Relaxed structures: WTe2

Sheets with different numbers of (0001) layers were taken from layered WTe2, stacked as in the bulk. Each sheet stands free in vacuum, and its atoms and in-plane lattice relaxed.

A sheet of WTe2 (R3m), 1 layer, relaxed in rVV10:
3
Lattice="3.5916 0 0 -1.7958 3.1104 0 0 0 16.6554" pbc="T T F"
Te 1.796 1.037 6.496
W 0 0 8.327
Te 1.796 1.037 10.159

A sheet of WTe2 (R3m), 2 layers, relaxed in rVV10:
6
Lattice="3.5963 0 0 -1.7981 3.1145 0 0 0 23.8007" pbc="T T F"
Te 1.798 1.038 6.489
W 0 0 8.317
Te 1.798 1.038 10.149
Te 0 0 13.652
W 0 2.076 15.481
Te 0 0 17.311

A sheet of WTe2 (R3m), 3 layers, relaxed in rVV10:
9
Lattice="3.598 0 0 -1.799 3.116 0 0 0 30.9459" pbc="T T F"
Te 1.799 1.039 6.484
W 0 0 8.312
Te 1.799 1.039 10.143
Te 0 0 13.644
W 0 2.077 15.471
Te 0 0 17.302
Te 0 2.077 20.803
W 1.799 1.039 22.632
Te 0 2.077 24.461

A sheet of WTe2 (R3m), 4 layers, relaxed in rVV10:
12
Lattice="3.5989 0 0 -1.7994 3.1167 0 0 0 38.0911" pbc="T T F"
Te 1.799 1.039 6.478
W 0 0 8.306
Te 1.799 1.039 10.137
Te 0 0 13.638
W 0 2.078 15.465
Te 0 0 17.296
Te 0 2.078 20.795
W 1.799 1.039 22.622
Te 0 2.078 24.453
Te 1.799 1.039 27.955
W 0 0 29.783
Te 1.799 1.039 31.612
